Relaxed structures: ZrTa4C5

Biaxial strain was applied to ZrTa4C5 in the (001) plane. Positive strain is tensile. Indices refer to the conventional cell of the ordered crystal (C2/m). On the cubic axes of the simpler crystal in which Zr and Ta aren't told apart, (001) is of the type {311}. The atoms and the rest of the lattice relaxed, so that the only stress is the imposed one.

ZrTa4C5 (C2/m), +0.8% biaxial strain in the (001) plane, relaxed in r2SCAN:
{"group": "C2/m", "cell": {"a": 10.655, "b": 3.21, "c": 7.792, "beta": 119.69}, "sites": [["C", "2d", 0, 0.5, 0.5], ["C", "4i", 0.1053, 0, 0.8968], ["C", "4i", 0.2026, 0.5, 0.3067], ["Ta", "4i", 0.1001, 0, 0.4004], ["Ta", "4i", 0.1995, 0.5, 0.7956], ["Zr", "2b", 0, 0.5, 0]]}

ZrTa4C5 (C2/m), +0.8% biaxial strain in the (001) plane, relaxed in PBEsol:
{"group": "C2/m", "cell": {"a": 10.594, "b": 3.192, "c": 7.743, "beta": 119.68}, "sites": [["C", "2d", 0, 0.5, 0.5], ["C", "4i", 0.105, 0, 0.8969], ["C", "4i", 0.2025, 0.5, 0.3065], ["Ta", "4i", 0.0995, 0, 0.3998], ["Ta", "4i", 0.2004, 0.5, 0.7967], ["Zr", "2b", 0, 0.5, 0]]}

ZrTa4C5 (C2/m), +1.6% biaxial strain in the (001) plane, relaxed in r2SCAN:
{"group": "C2/m", "cell": {"a": 10.74, "b": 3.236, "c": 7.777, "beta": 119.9}, "sites": [["C", "2d", 0, 0.5, 0.5], ["C", "4i", 0.1053, 0, 0.8968], ["C", "4i", 0.2028, 0.5, 0.3069], ["Ta", "4i", 0.0999, 0, 0.4005], ["Ta", "4i", 0.1998, 0.5, 0.7963], ["Zr", "2b", 0, 0.5, 0]]}

ZrTa4C5 (C2/m), +1.6% biaxial strain in the (001) plane, relaxed in PBEsol:
{"group": "C2/m", "cell": {"a": 10.678, "b": 3.217, "c": 7.725, "beta": 119.85}, "sites": [["C", "2d", 0, 0.5, 0.5], ["C", "4i", 0.1051, 0, 0.8969], ["C", "4i", 0.2026, 0.5, 0.3066], ["Ta", "4i", 0.0994, 0, 0.3999], ["Ta", "4i", 0.2006, 0.5, 0.7971], ["Zr", "2b", 0, 0.5, 0]]}

ZrTa4C5 (C2/m), +2.4% biaxial strain in the (001) plane, relaxed in r2SCAN:
{"group": "C2/m", "cell": {"a": 10.824, "b": 3.261, "c": 7.764, "beta": 120.12}, "sites": [["C", "2d", 0, 0.5, 0.5], ["C", "4i", 0.1054, 0, 0.8969], ["C", "4i", 0.2029, 0.5, 0.307], ["Ta", "4i", 0.0996, 0, 0.4007], ["Ta", "4i", 0.2, 0.5, 0.797], ["Zr", "2b", 0, 0.5, 0]]}

ZrTa4C5 (C2/m), +2.4% biaxial strain in the (001) plane, relaxed in PBEsol:
{"group": "C2/m", "cell": {"a": 10.762, "b": 3.243, "c": 7.709, "beta": 120.03}, "sites": [["C", "2d", 0, 0.5, 0.5], ["C", "4i", 0.1051, 0, 0.8969], ["C", "4i", 0.2027, 0.5, 0.3067], ["Ta", "4i", 0.0992, 0, 0.4001], ["Ta", "4i", 0.2007, 0.5, 0.7975], ["Zr", "2b", 0, 0.5, 0]]}

ZrTa4C5 (C2/m), +2.4% biaxial strain in the (001) plane, other dimensions held, relaxed in r2SCAN:
{"group": "C2/m", "cell": {"a": 10.824, "b": 3.261, "c": 7.855, "beta": 120.1}, "sites": [["C", "2d", 0, 0.5, 0.5], ["C", "4i", 0.1054, 0, 0.8966], ["C", "4i", 0.2029, 0.5, 0.3071], ["Ta", "4i", 0.1001, 0, 0.4008], ["Ta", "4i", 0.1993, 0.5, 0.796], ["Zr", "2b", 0, 0.5, 0]]}

ZrTa4C5 (C2/m), +2.4% biaxial strain in the (001) plane, other dimensions held, relaxed in PBEsol:
{"group": "C2/m", "cell": {"a": 10.762, "b": 3.243, "c": 7.808, "beta": 120.11}, "sites": [["C", "2d", 0, 0.5, 0.5], ["C", "4i", 0.1051, 0, 0.8968], ["C", "4i", 0.2027, 0.5, 0.3068], ["Ta", "4i", 0.0995, 0, 0.4001], ["Ta", "4i", 0.2002, 0.5, 0.7969], ["Zr", "2b", 0, 0.5, 0]]}
